Relaxed structures: NbW3S4Se4

One point defect at a time was put into NbW3S4Se4: Se vacancy (site 1 of 4); Se-on-W antisite (next to 2 S and 4 Se). The perfect cell has 24 atoms. Its lattice was held, and the atoms relaxed.

A neutral Se vacancy (site 1 of 4) in NbW3S4Se4 (Pm), 24-atom cell, relaxed in PBE+D3(BJ) (GPAW):
23
Lattice="0 -6.506 0 5.636 -3.253 -0.0012 -0.0027 3.253 12.3297" pbc="T T T"
Se 4.737 -8.132 1.617
Se 1.914 -6.499 1.648
Se 1.914 -3.26 1.648
Se 0.927 -4.879 4.522
Se 0.918 -1.626 4.516
S 3.7 -6.507 4.645
S 3.7 -3.252 4.645
Nb 4.619 -4.879 6.225
W 1.881 -3.248 6.223
Nb 4.62 -1.626 6.225
W 1.881 -0.005 6.223
S 0.933 -4.879 7.73
S 0.928 -1.626 7.736
S 3.698 -6.507 7.799
S 3.698 -3.252 7.799
Se 4.735 -1.626 10.527
Se 4.688 -4.879 10.612
S 1.933 -3.289 10.775
S 1.933 0.036 10.775
W 3.815 -3.175 12.274
W 0.99 -1.626 12.27
W 3.815 -0.078 12.274
W 0.911 1.626 12.274

A neutral Se-on-W antisite (next to 2 S and 4 Se) in NbW3S4Se4 (Pm), 24-atom cell, relaxed in PBE+D3(BJ) (GPAW):
24
Lattice="0 -6.506 0 5.636 -3.253 -0.0012 -0.0027 3.253 12.3297" pbc="T T T"
Se 4.659 -8.132 1.623
Se 4.648 -4.879 1.6
Se 1.864 -6.615 1.719
Se 1.864 -3.144 1.719
Se 0.923 -4.879 4.537
Se 0.926 -1.626 4.532
S 3.704 -6.506 4.656
S 3.704 -3.253 4.656
Nb 4.628 -4.879 6.233
W 1.884 -3.253 6.233
Nb 4.627 -1.626 6.238
W 1.884 0 6.233
S 0.935 -4.879 7.749
S 0.933 -1.626 7.744
S 3.702 -6.505 7.812
S 3.702 -3.254 7.812
Se 4.688 -4.879 10.603
S 1.873 -3.401 10.649
Se 4.651 -1.626 10.586
S 1.873 0.148 10.649
Se 1.61 -1.626 12.237
W 3.702 -3.325 12.261
W 3.702 0.072 12.261
W 0.908 1.626 12.257
